Relaxed structures: VC

Hydrostatic pressure was applied to VC. The atoms and the lattice relaxed at each pressure.

VC (Fm-3m), at 5 GPa, relaxed in PBEsol (Quantum ESPRESSO):
{"group": "Fm-3m", "cell": {"a": 4.096}, "sites": [["C", "4b", 0, 0, 0.5], ["V", "4a", 0, 0, 0]]}

VC (Fm-3m), at 10 GPa, relaxed in PBEsol (Quantum ESPRESSO):
{"group": "Fm-3m", "cell": {"a": 4.076}, "sites": [["C", "4b", 0, 0, 0.5], ["V", "4a", 0, 0, 0]]}

VC (Fm-3m), at 15 GPa, relaxed in PBEsol (Quantum ESPRESSO):
{"group": "Fm-3m", "cell": {"a": 4.059}, "sites": [["C", "4b", 0, 0, 0.5], ["V", "4a", 0, 0, 0]]}

VC (Fm-3m), at 20 GPa, relaxed in PBEsol (Quantum ESPRESSO):
{"group": "Fm-3m", "cell": {"a": 4.042}, "sites": [["C", "4b", 0, 0, 0.5], ["V", "4a", 0, 0, 0]]}
